Relaxed structures: VRh3

In VRh3, one V atom in 8 was replaced by Cr, Fe or Hf. All runs used one cell of 32 atoms, in which the atoms and the lattice relaxed.

VRh3 (Pm-3m), relaxed in PBEsol (our DFT code):
{"group": "Pm-3m", "cell": {"a": 3.755}, "sites": [["Rh", "3c", 0, 0.5, 0.5], ["V", "1a", 0, 0, 0]]}

Cr substituting for V in VRh3 (Pm-3m), 1 in 8, spin-polarized, relaxed in PBEsol (our DFT code):
{"group": "Pm-3m", "cell": {"a": 7.506}, "sites": [["Cr", "1a", 0, 0, 0], ["Rh", "12i", 0, 0.2495, 0.2495], ["Rh", "12j", 0.2501, 0.2501, 0.5], ["V", "1b", 0.5, 0.5, 0.5], ["V", "3c", 0, 0.5, 0.5], ["V", "3d", 0, 0, 0.5]]}

Cr substituting for V in VRh3 (Pm-3m), 1 in 8, spin-polarized, relaxed in r2SCAN (our DFT code) (doubtful):
{"group": "Pm-3m", "cell": {"a": 7.552}, "sites": [["Cr", "1a", 0, 0, 0], ["Rh", "12i", 0, 0.2518, 0.2518], ["Rh", "12j", 0.2505, 0.2505, 0.5], ["V", "1b", 0.5, 0.5, 0.5], ["V", "3c", 0, 0.5, 0.5], ["V", "3d", 0, 0, 0.5]]}

Fe substituting for V in VRh3 (Pm-3m), 1 in 8, spin-polarized, relaxed in PBEsol (our DFT code):
{"group": "Pm-3m", "cell": {"a": 7.509}, "sites": [["Fe", "1a", 0, 0, 0], ["Rh", "12i", 0, 0.2511, 0.2511], ["Rh", "12j", 0.2503, 0.2503, 0.5], ["V", "1b", 0.5, 0.5, 0.5], ["V", "3c", 0, 0.5, 0.5], ["V", "3d", 0, 0, 0.5]]}

Fe substituting for V in VRh3 (Pm-3m), 1 in 8, spin-polarized, relaxed in r2SCAN (our DFT code):
{"group": "Pm-3m", "cell": {"a": 7.55}, "sites": [["Fe", "1a", 0, 0, 0], ["Rh", "12i", 0, 0.2518, 0.2518], ["Rh", "12j", 0.2505, 0.2505, 0.5], ["V", "1b", 0.5, 0.5, 0.5], ["V", "3c", 0, 0.5, 0.5], ["V", "3d", 0, 0, 0.5]]}

Hf substituting for V in VRh3 (Pm-3m), 1 in 8, relaxed in PBEsol (our DFT code):
{"group": "Pm-3m", "cell": {"a": 7.547}, "sites": [["Hf", "1a", 0, 0, 0], ["Rh", "12i", 0, 0.2557, 0.2557], ["Rh", "12j", 0.2513, 0.2513, 0.5], ["V", "1b", 0.5, 0.5, 0.5], ["V", "3c", 0, 0.5, 0.5], ["V", "3d", 0, 0, 0.5]]}

Hf substituting for V in VRh3 (Pm-3m), 1 in 8, relaxed in LDA (VASP):
{"group": "Pm-3m", "cell": {"a": 7.496}, "sites": [["Hf", "1a", 0, 0, 0], ["Rh", "12i", 0, 0.2555, 0.2555], ["Rh", "12j", 0.2513, 0.2513, 0.5], ["V", "1b", 0.5, 0.5, 0.5], ["V", "3c", 0, 0.5, 0.5], ["V", "3d", 0, 0, 0.5]]}

Hf substituting for V in VRh3 (Pm-3m), 1 in 8, relaxed in r2SCAN (our DFT code):
{"group": "Pm-3m", "cell": {"a": 7.585}, "sites": [["Hf", "1a", 0, 0, 0], ["Rh", "12i", 0, 0.2558, 0.2558], ["Rh", "12j", 0.2513, 0.2513, 0.5], ["V", "1b", 0.5, 0.5, 0.5], ["V", "3c", 0, 0.5, 0.5], ["V", "3d", 0, 0, 0.5]]}

Hf substituting for V in VRh3 (Pm-3m), 1 in 8, relaxed in HSE06 (our DFT code):
{"group": "Pm-3m", "cell": {"a": 7.544}, "sites": [["Hf", "1a", 0, 0, 0], ["Rh", "12i", 0, 0.256, 0.256], ["Rh", "12j", 0.2512, 0.2512, 0.5], ["V", "1b", 0.5, 0.5, 0.5], ["V", "3c", 0, 0.5, 0.5], ["V", "3d", 0, 0, 0.5]]}
